Crystal record: GaIn4As3Bi2 (R3m)

GaIn4As3Bi2 was built from GaAl4As3Sb2 (R3m; itself made from AlAs by substitution) by replacing Al by In, then replacing Sb by Bi.

Method
Structure relaxed by r2SCAN in our DFT code. Relaxed separately: PBEsol (our DFT code), the machine-learned potential PET-MAD-S 1.6 and the hybrid HSEsol (our DFT code).

Computing times, on virtual CPUs of a shared AMD EPYC server
Method | k-points | One run
r2SCAN (our DFT code) | 7×7×7 | 3.3 min on 1 CPU
PBEsol (our DFT code) | 7×7×7 | 1.9 min on 1 CPU
TPSS (VASP) | 7×7×7 | not given
HSEsol (our DFT code) | 4×4×4 | 2.6 min on 4 CPUs
HSE06 (our DFT code) | 4×4×4 | 3 min on 4 CPUs
PET-MAD-S 1.6 | n/a | under 1 s on 1 CPU
One run is the wall time to compute the 10-atom cell from scratch, at fixed geometry with those k-points, plus any analysis of its bands, orbitals and charges, which differs between methods. Semilocal runs correct the energies, forces and stresses of HSEsol (our DFT code) and HSE06 (our DFT code) for a coarse k-mesh, and a single run's time leaves them out.

HSEsol is HSE06's screened hybrid on PBEsol in place of PBE.

Structure
data_GaIn4As3Bi2
_symmetry_space_group_name_H-M 'R3m'
_symmetry_Int_Tables_number 160
_cell_length_a 4.441
_cell_length_b 4.441
_cell_length_c 54.561
_cell_angle_alpha 90
_cell_angle_beta 90
_cell_angle_gamma 120
loop_
_atom_site_label
_atom_site_fract_x
_atom_site_fract_y
_atom_site_fract_z
In1 0 0 0.0025
In2 0 0 0.7996
In3 0 0 0.1964
In4 0 0 0.6055
Ga1 0 0 0.3957
As1 0 0 0.3506
As2 0 0 0.1481
As3 0 0 0.9536
Bi1 0 0 0.7461
Bi2 0 0 0.552

Properties
Property | r2SCAN | PBEsol | PET-MAD-S 1.6 | HSEsol
Formation energy (eV/atom) | −0.227 | −0.070 | −0.230 | n/a
Volume per atom (Å³) | 31.06 | 30.68 | 30.95 | 30.02
Bulk modulus (GPa) | n/a | 47 | 47 | n/a
Shear modulus (GPa) | n/a | 22 | 23 | n/a
Debye temperature from elasticity (K) | n/a | 199 | 203 | n/a
Highest TO phonon at Γ (cm⁻¹) | 237 | 234 | 241 | n/a

It has no band gap in r2SCAN. It has none in HSEsol or HSE06 either. VdW-DF2 in the program VASP disagrees on the volume per atom, giving 35.66 Å³.

Stability
At 0 K, r2SCAN finds no imaginary vibration at the zone centre.